Relaxed structures: In3Ga9Te2SeS9

One point defect at a time was put into In3Ga9Te2SeS9: Ga-on-S antisite (site 2 of 4); In interstitial. The perfect cell has 24 atoms. Its lattice was held, and the atoms relaxed.

A neutral Ga-on-S antisite (site 2 of 4) in In3Ga9Te2SeS9 (P31m), 24-atom cell, spin-polarized, relaxed in PBE+D3(BJ):
24
Lattice="0 -5.6374 -3.2547 0 5.6374 -3.2547 16.0094 0 0" pbc="T T T"
Se 1.457 -1.879 -5.324
S 6.581 -1.879 -5.274
Te 1.248 1.917 -5.266
S 6.552 1.858 -5.313
S 9.774 -0.007 -4.46
S 14.302 0.021 -4.474
In 5.278 -3.751 -4.22
Ga 2.647 -3.699 -4.234
Ga 2.647 -0.059 -4.234
In 5.278 -0.008 -4.22
In 5.356 3.758 -4.204
Ga 2.745 3.758 -4.144
Ga 13.276 -3.86 -2.384
Ga 13.276 0.102 -2.384
Ga 10.799 -3.775 -2.297
Ga 10.799 0.017 -2.297
Ga 10.851 3.758 -2.264
Ga 13.343 3.758 -2.196
S 6.552 0.021 -2.058
Te 1.248 -0.038 -2.012
S 9.832 -1.879 -1.194
Ga 14.198 -1.879 -1.235
S 9.774 1.886 -1.206
S 14.302 1.858 -1.219

A neutral In interstitial in In3Ga9Te2SeS9 (P31m), 24-atom cell, relaxed in PBE+D3(BJ):
25
Lattice="0 -5.6374 -3.2547 0 5.6374 -3.2547 16.0094 0 0" pbc="T T T"
S 6.868 -1.879 -5.355
Se 1.993 -1.879 -5.337
S 6.859 1.876 -5.32
Te 1.494 1.792 -5.2
S 13.928 0.018 -4.491
S 9.532 0.012 -4.431
Ga 3.012 3.758 -4.328
In 5.603 3.758 -4.261
In 5.632 -3.746 -4.241
In 5.632 -0.013 -4.241
Ga 3.05 -3.718 -4.102
Ga 3.05 -0.04 -4.102
In 15.783 -1.879 -3.543
Ga 10.49 -3.743 -2.259
Ga 12.916 -3.723 -2.302
Ga 10.49 -0.015 -2.259
Ga 12.916 -0.035 -2.302
Ga 12.894 3.758 -2.312
Ga 10.473 3.758 -2.249
S 6.859 0.004 -2.066
Te 1.494 0.087 -1.945
S 9.519 -1.879 -1.161
S 13.982 -1.879 -1.191
S 9.532 1.867 -1.176
S 13.928 1.861 -1.236
